Relaxed structures: TlInCuCl2Br2

The In and Tl atoms of TlInCuCl2Br2 were arranged in different patterns on the sites that they share. All patterns used one cell of 14 atoms with 4 of these sites, and the atoms and the lattice relaxed.

TlInCuCl2Br2 (Cmcm), unstable to distortion according to a learned potential, relaxed in WC (SIESTA):
{"group": "Cmcm", "cell": {"a": 6.708, "b": 15.887, "c": 6.737}, "sites": [["Br", "4c", 0, 0.0816, 0.75], ["Br", "4c", 0, 0.4131, 0.75], ["Cl", "8d", 0.25, 0.25, 0], ["Cu", "4c", 0, 0.2493, 0.75], ["In", "4c", 0, 0.1128, 0.25], ["Tl", "4c", 0, 0.3877, 0.25]]}

TlInCuCl2Br2 (Cmmm), unstable to distortion according to a learned potential, relaxed in WC (SIESTA):
{"group": "Cmmm", "cell": {"a": 6.723, "b": 15.907, "c": 6.721}, "sites": [["Br", "4i", 0, 0.1627, 0], ["Br", "4j", 0, 0.3314, 0.5], ["Cl", "8o", 0.2471, 0, 0.2562], ["Cu", "2a", 0, 0, 0], ["Cu", "2c", 0, 0.5, 0.5], ["In", "4j", 0, 0.1377, 0.5], ["Tl", "4i", 0, 0.3632, 0]]}

TlInCuCl2Br2 (I4mm), relaxed in PBEsol (VASP):
{"group": "I4mm", "cell": {"a": 4.677, "c": 16.103}, "sites": [["Br", "2a", 0, 0, 0.164], ["Br", "2a", 0, 0, 0.8295], ["Cl", "4b", 0, 0.5, 0.0019], ["Cu", "2a", 0, 0, 0.9981], ["In", "2a", 0, 0, 0.6428], ["Tl", "2a", 0, 0, 0.3618]]}

TlInCuCl2Br2 (I4mm), relaxed in WC (SIESTA):
{"group": "I4mm", "cell": {"a": 4.74, "c": 15.942}, "sites": [["Br", "2a", 0, 0, 0.1638], ["Br", "2a", 0, 0, 0.8305], ["Cl", "4b", 0, 0.5, 0.0026], ["Cu", "2a", 0, 0, 0.9979], ["In", "2a", 0, 0, 0.6392], ["Tl", "2a", 0, 0, 0.3635]]}
